Relaxed structures: In2Al4P5Sb

One point defect at a time was put into In2Al4P5Sb: Al vacancy (site 1 of 4); In interstitial; Cu interstitial. The perfect cell has 36 atoms. Its lattice was held, and the atoms relaxed.

A neutral Al vacancy (site 1 of 4) in In2Al4P5Sb (P3m1), 36-atom cell, relaxed in r2SCAN:
{"group": "P31m", "cell": {"a": 7.019, "c": 19.901}, "sites": [["Al", "1a", 0, 0, 0.5118], ["Al", "2b", "1/3", "2/3", 0.5124], ["Al", "2b", "1/3", "2/3", 0.9763], ["Al", "3c", 0, 0.3325, 0.6681], ["Al", "3c", 0, 0.6771, 0.8242], ["In", "3c", 0, 0.3328, 0.1706], ["In", "3c", 0, 0.6657, 0.3465], ["P", "1a", 0, 0, 0.3927], ["P", "1a", 0, 0, 0.8632], ["P", "2b", "1/3", "2/3", 0.3935], ["P", "2b", "1/3", "2/3", 0.8584], ["P", "3c", 0, 0.3331, 0.548], ["P", "3c", 0, 0.666, 0.7039], ["P", "3c", 0, 0.6662, 0.2182], ["Sb", "3c", 0, 0.2847, 0.0284]]}

A neutral Al vacancy (site 1 of 4) in In2Al4P5Sb (P3m1), 36-atom cell, relaxed in PBEsol:
{"group": "P31m", "cell": {"a": 7.0, "c": 19.822}, "sites": [["Al", "1a", 0, 0, 0.5118], ["Al", "2b", "1/3", "2/3", 0.5124], ["Al", "2b", "1/3", "2/3", 0.9768], ["Al", "3c", 0, 0.3215, 0.8252], ["Al", "3c", 0, 0.6674, 0.6686], ["In", "3c", 0, 0.3345, 0.3458], ["In", "3c", 0, 0.6674, 0.1697], ["P", "1a", 0, 0, 0.392], ["P", "1a", 0, 0, 0.8676], ["P", "2b", "1/3", "2/3", 0.393], ["P", "2b", "1/3", "2/3", 0.8583], ["P", "3c", 0, 0.3335, 0.7045], ["P", "3c", 0, 0.3339, 0.2175], ["P", "3c", 0, 0.6669, 0.548], ["Sb", "3c", 0, 0.7206, 0.0275]]}

A neutral In interstitial in In2Al4P5Sb (P3m1), 36-atom cell, spin-polarized, relaxed in r2SCAN:
{"group": "P31m", "cell": {"a": 7.019, "c": 19.901}, "sites": [["Al", "1a", 0, 0, 0.5153], ["Al", "1a", 0, 0, 0.9682], ["Al", "2b", "1/3", "2/3", 0.515], ["Al", "2b", "1/3", "2/3", 0.9678], ["Al", "3c", 0, 0.3337, 0.6664], ["Al", "3c", 0, 0.6659, 0.8179], ["In", "1a", 0, 0, 0.1089], ["In", "3c", 0, 0.3613, 0.1792], ["In", "3c", 0, 0.6666, 0.3537], ["P", "1a", 0, 0, 0.3983], ["P", "1a", 0, 0, 0.8514], ["P", "2b", "1/3", "2/3", 0.3976], ["P", "2b", "1/3", "2/3", 0.8512], ["P", "3c", 0, 0.3335, 0.5484], ["P", "3c", 0, 0.6667, 0.7002], ["P", "3c", 0, 0.6852, 0.2266], ["Sb", "3c", 0, 0.3482, 0.0261]]}

A neutral In interstitial in In2Al4P5Sb (P3m1), 36-atom cell, spin-polarized, relaxed in PBEsol:
{"group": "P31m", "cell": {"a": 7.0, "c": 19.822}, "sites": [["Al", "1a", 0, 0, 0.5161], ["Al", "1a", 0, 0, 0.9709], ["Al", "2b", "1/3", "2/3", 0.514], ["Al", "2b", "1/3", "2/3", 0.9692], ["Al", "3c", 0, 0.3329, 0.8184], ["Al", "3c", 0, 0.6654, 0.6665], ["In", "1a", 0, 0, 0.1171], ["In", "3c", 0, 0.3309, 0.352], ["In", "3c", 0, 0.6142, 0.1775], ["P", "1a", 0, 0, 0.3985], ["P", "1a", 0, 0, 0.8527], ["P", "2b", "1/3", "2/3", 0.3952], ["P", "2b", "1/3", "2/3", 0.8518], ["P", "3c", 0, 0.2889, 0.2244], ["P", "3c", 0, 0.3327, 0.7], ["P", "3c", 0, 0.6658, 0.5476], ["Sb", "3c", 0, 0.6535, 0.0287]]}

A neutral Cu interstitial in In2Al4P5Sb (P3m1), 36-atom cell, spin-polarized, relaxed in r2SCAN:
{"group": "P31m", "cell": {"a": 7.019, "c": 19.901}, "sites": [["Al", "1a", 0, 0, 0.83], ["Al", "2b", "1/3", "2/3", 0.8175], ["Al", "3c", 0, 0.3333, 0.5125], ["Al", "3c", 0, 0.3398, 0.9716], ["Al", "3c", 0, 0.6706, 0.6667], ["Cu", "1a", 0, 0, 0.984], ["In", "1a", 0, 0, 0.3478], ["In", "2b", "1/3", "2/3", 0.3489], ["In", "3c", 0, 0.6652, 0.175], ["P", "1a", 0, 0, 0.2196], ["P", "1a", 0, 0, 0.707], ["P", "2b", "1/3", "2/3", 0.2213], ["P", "2b", "1/3", "2/3", 0.6995], ["P", "3c", 0, 0.3329, 0.3941], ["P", "3c", 0, 0.3434, 0.854], ["P", "3c", 0, 0.6677, 0.5475], ["Sb", "3c", 0, 0.6609, 0.0336]]}

A neutral Cu interstitial in In2Al4P5Sb (P3m1), 36-atom cell, spin-polarized, relaxed in PBEsol:
{"group": "P31m", "cell": {"a": 7.0, "c": 19.822}, "sites": [["Al", "1a", 0, 0, 0.833], ["Al", "2b", "1/3", "2/3", 0.8167], ["Al", "3c", 0, 0.3279, 0.6673], ["Al", "3c", 0, 0.6579, 0.9705], ["Al", "3c", 0, 0.6663, 0.5131], ["Cu", "1a", 0, 0, 0.9788], ["In", "1a", 0, 0, 0.3486], ["In", "2b", "1/3", "2/3", 0.3491], ["In", "3c", 0, 0.3343, 0.1757], ["P", "1a", 0, 0, 0.2204], ["P", "1a", 0, 0, 0.7089], ["P", "2b", "1/3", "2/3", 0.2214], ["P", "2b", "1/3", "2/3", 0.6986], ["P", "3c", 0, 0.3319, 0.5476], ["P", "3c", 0, 0.6547, 0.8529], ["P", "3c", 0, 0.6667, 0.3942], ["Sb", "3c", 0, 0.3369, 0.034]]}
